Na4CuCrF8 (P4/mmm)

The starting structure is that of K2CuF4 (I4/mcm), with the Cu on one of its sites replaced by Cr, and K replaced by Na.

Method
VASP relaxed the atoms and the lattice in PBE+U, with PBE PAW potentials (F, Na_pv, Cr_pv, Cu), a 520 eV cutoff, Gaussian smearing of 0.05 eV, U = 3.7 eV on Cr d and 4×4×4 k-points along the computed cell's own vectors. r2SCAN was run once at that geometry, with no U, from the same starting spins. Its potential for Cr has the 3p shell in the core. The spins are collinear and spin–orbit coupling is left out, so no moment has an orbital part. An atom's moment is the part within a sphere round it, so the atoms' moments needn't add up to the cell's. In a test, such moments on V to Ni lay typically 0.2 to 0.4 μB from measured ordered moments. In a test, a search of spin orders like the one below ended with antiparallel spins for three in four known antiferromagnets, and with parallel ones for seven in eight ferromagnets.

Computing times, on virtual CPUs of a shared Intel Xeon server
Method | k-points | Work | Runs | Total CPU time
PBE+U (VASP) | 4×4×4 | 1 cell of 28 atoms, relaxed | 8 | 11 h
r2SCAN (VASP) | 4×4×4 | 1 cell of 28 atoms, fixed geometry | 1 | 5.4 h
A total includes any relaxation, mostly from another method's geometry, and further runs for band edges, spin states, other properties or references, whose cells and meshes can differ.

A machine-learned potential finds that the relaxed structure, once disturbed, distorts and gains about 57 meV per atom or more. In a metal, r2SCAN tends to overstate moments. The PBE+U formation energy is against the pure elements, each relaxed by the same method but with no U on Cr. It includes the fitted corrections of Wang et al. (2021) that the Materials Project uses: −0.462 eV for each F and −1.999 eV for each Cr. In a test on known compounds, such values lay typically 0.05 eV per atom from measured enthalpies, and over 0.18 in one case of ten. It doesn't show whether the crystal is stable against other compounds.

Structure
The crystal is tetragonal, P4/mmm (No. 123), with a = 4.114 Å, c = 11.798 Å. These and the sites are of the conventional cell, and the computed one has 28 atoms.

Element | Site | Position | Spin moment in PBE+U (μB) | Spin moment in r2SCAN (μB)
F | 2g | 0, 0, 0.3277 | 0.03 | 0.03
F | 2e | 0, 1/2, 1/2 | 0.05 | 0.04
F | 2h | 1/2, 1/2, 0.1679 | 0.00 | 0.01
F | 2f | 0, 1/2, 0 | 0.01 | 0.02
Na | 2g | 0, 0, 0.1495 | 0.00 | 0.00
Na | 2h | 1/2, 1/2, 0.3664 | 0.00 | 0.00
Cr | 1c | 1/2, 1/2, 0 | 3.58 | 3.55
Cu | 1b | 0, 0, 1/2 | 0.58 | 0.58

Results
Property | Method and value
Net spin moment of the 28-atom cell | PBE+U gives 8.98 μB, r2SCAN gives 8.89 μB
Formation energy | PBE+U gives −2.649 eV/atom
Volume | PBE+U gives 14.26 Å³ per atom

In PBE+U the state given has parallel spins, and no gap or one of under 0.1 eV. Its spins started with sizes of 4 μB on Cr and 1 μB on Cu. The crystal was first relaxed from a start with parallel spins, and two other patterns of signs were then tried at that geometry. The first state is the one given. The nearest other had antiparallel spins that don't cancel, with a net moment of 6.00 μB for this cell, and lay within 1 meV per atom of Cr or Cu of it, above or below. So small a difference leaves the true order open. The relaxation kept the symmetry of the atoms and their starting spins. Any distortions of under 0.02 Å were then averaged out. The crystal started in the space group I4/mcm and ended in P4/mmm.